Computed properties of CsK3S2 (P-4m2)

The starting structure is a calculated one from the Open Quantum Materials Database.

The geometry is from HSE06 (VASP, 520 eV cutoff) under symmetry constraints. Single-point runs followed with TPSS (Quantum ESPRESSO). Values from r2SCAN (VASP) and the machine-learned potential MACE-MPA-0 follow a separate relaxation.

Computing times, on virtual CPUs of a shared Intel Xeon server
Method | k-points | One run
HSE06 (VASP) | 3×3×2 | not given
r2SCAN (VASP) | 5×5×4 | not given
TPSS (Quantum ESPRESSO) | 5×5×4 | 4.2 min on 2 CPUs
DD-RSH-CAM (VASP) | 3×3×2 | not given
MACE-MPA-0 | n/a | under 1 s on 1 CPU
One run is the wall time to compute the 6-atom cell from scratch, at fixed geometry with those k-points, plus any analysis of its bands, orbitals and charges, which differs between methods. One run of DD-RSH-CAM (VASP) leaves out the run for its permittivity. Semilocal runs correct the energies, forces and stresses of HSE06 (VASP) for a coarse k-mesh, and a single run's time leaves them out.

The formation energy's elemental references include the S8 molecule. The HSE06 k-mesh is coarse, which can put its gap about 0.05 eV off.

The crystal is tetragonal (P-4m2). Its primitive cell in POSCAR format:
CsK3S2
1.0
5.4031 0 0
0 5.4031 0
0 0 7.6437
S K Cs
2 3 1
Direct
0 0.5 0.2649
0.5 0 0.7351
0.5 0.5 0
0.5 0.5 0.5
0 0 0.5
0 0 0

Property | Method and value
Band gap (eV) | HSE06 gives 2.90, r2SCAN gives 2.35, TPSS gives 2.39
Formation energy (eV/atom) | HSE06 gives −1.094, r2SCAN gives −1.226, MACE-MPA-0 gives −1.028
Volume per atom (Å³) | HSE06 gives 37.19, r2SCAN gives 37.01, MACE-MPA-0 gives 38.03
Bulk modulus (GPa) | MACE-MPA-0 gives 17
Harmonic-mean electron mass (m_e) | r2SCAN gives 0.374
Harmonic-mean hole mass (m_e) | r2SCAN gives 2.29
Shear modulus (GPa) | MACE-MPA-0 gives 7
Debye temperature from elasticity (K) | MACE-MPA-0 gives 179
Highest TO phonon at Γ (cm⁻¹) | HSE06 gives 184, r2SCAN gives 184, MACE-MPA-0 gives 169

In HSE06 the gap is indirect; the conduction edge is mainly S s and K s. The hybrid DD-RSH-CAM in the program VASP disagrees on the band gap, giving 4.08 eV.

At 0 K, HSE06 finds no imaginary vibration at the zone centre.